Relaxed structures: Ca4AlBi

In Ca4AlBi, one Ca atom in 16 (5-fold site) was replaced by Na, Sr or Y. All runs used one cell of 24 atoms, in which the atoms and the lattice relaxed.

Ca4AlBi (P4mm), relaxed in PBE (VASP):
{"group": "P4mm", "cell": {"a": 4.856, "c": 8.489}, "sites": [["Al", "1b", 0.5, 0.5, 0.2538], ["Bi", "1a", 0, 0, 0.7394], ["Ca", "1a", 0, 0, 0.3569], ["Ca", "1b", 0.5, 0.5, 0.6323], ["Ca", "2c", 0, 0.5, 0.0088]]}

Na substituting for Ca (5-fold site) in Ca4AlBi (P4mm), 1 in 16, relaxed in PBE (VASP):
{"group": "I4mm", "cell": {"a": 9.774, "c": 16.886}, "sites": [["Al", "2a", 0, 0, 0.1247], ["Al", "2a", 0, 0, 0.6257], ["Al", "4b", 0, 0.5, 0.1236], ["Bi", "8c", 0.2461, 0.2461, 0.8789], ["Ca", "2a", 0, 0, 0.9322], ["Ca", "4b", 0, 0.5, 0.4332], ["Ca", "8c", 0.2475, 0.2475, 0.5701], ["Ca", "8d", 0, 0.2493, 0.7453], ["Ca", "8d", 0, 0.2502, 0.2474], ["Na", "2a", 0, 0, 0.437]]}

Sr substituting for Ca (5-fold site) in Ca4AlBi (P4mm), 1 in 16, relaxed in PBE (VASP):
{"group": "I4mm", "cell": {"a": 9.763, "c": 17.002}, "sites": [["Al", "2a", 0, 0, 0.1241], ["Al", "2a", 0, 0, 0.6275], ["Al", "4b", 0, 0.5, 0.1227], ["Bi", "8c", 0.2474, 0.2474, 0.8798], ["Ca", "2a", 0, 0, 0.9326], ["Ca", "4b", 0, 0.5, 0.4334], ["Ca", "8c", 0.247, 0.247, 0.0719], ["Ca", "8d", 0, 0.2503, 0.7451], ["Ca", "8d", 0, 0.2512, 0.2454], ["Sr", "2a", 0, 0, 0.4352]]}

Y substituting for Ca (5-fold site) in Ca4AlBi (P4mm), 1 in 16, relaxed in PBE (VASP):
{"group": "I4mm", "cell": {"a": 9.614, "c": 17.035}, "sites": [["Al", "2a", 0, 0, 0.1194], ["Al", "2a", 0, 0, 0.614], ["Al", "4b", 0, 0.5, 0.1242], ["Bi", "8c", 0.245, 0.245, 0.3819], ["Ca", "2a", 0, 0, 0.9331], ["Ca", "4b", 0, 0.5, 0.4351], ["Ca", "8c", 0.2498, 0.2498, 0.5717], ["Ca", "8d", 0, 0.2474, 0.2455], ["Ca", "8d", 0, 0.2491, 0.7463], ["Y", "2a", 0, 0, 0.4329]]}
